Relaxed structures: NbMoN2

A uniaxial stress strained NbMoN2 along [0001]. Positive strain is tensile. Indices refer to the conventional cell of the ordered crystal (P63/mmc). The atoms and the rest of the lattice relaxed, so that the only stress is the imposed one.

NbMoN2 (P63/mmc), +0.8% uniaxial strain along [0001], relaxed in PBE (VASP):
{"group": "P6_3/mmc", "cell": {"a": 2.884, "c": 11.672}, "sites": [["Mo", "2b", 0, 0, 0.25], ["N", "4f", "1/3", "2/3", 0.1325], ["Nb", "2a", 0, 0, 0]]}

NbMoN2 (P63/mmc), +1.6% uniaxial strain along [0001], relaxed in PBE (VASP):
{"group": "P6_3/mmc", "cell": {"a": 2.879, "c": 11.764}, "sites": [["Mo", "2b", 0, 0, 0.25], ["N", "4f", "1/3", "2/3", 0.1329], ["Nb", "2a", 0, 0, 0]]}

NbMoN2 (P63/mmc), +2.4% uniaxial strain along [0001], relaxed in PBE (VASP):
{"group": "P6_3/mmc", "cell": {"a": 2.874, "c": 11.857}, "sites": [["Mo", "2b", 0, 0, 0.25], ["N", "4f", "1/3", "2/3", 0.1332], ["Nb", "2a", 0, 0, 0]]}

NbMoN2 (P63/mmc), +2.4% uniaxial strain along [0001], other dimensions held, relaxed in PBE (VASP):
{"group": "P6_3/mmc", "cell": {"a": 2.89, "c": 11.857}, "sites": [["Mo", "2b", 0, 0, 0.25], ["N", "4f", "1/3", "2/3", 0.1332], ["Nb", "2a", 0, 0, 0]]}
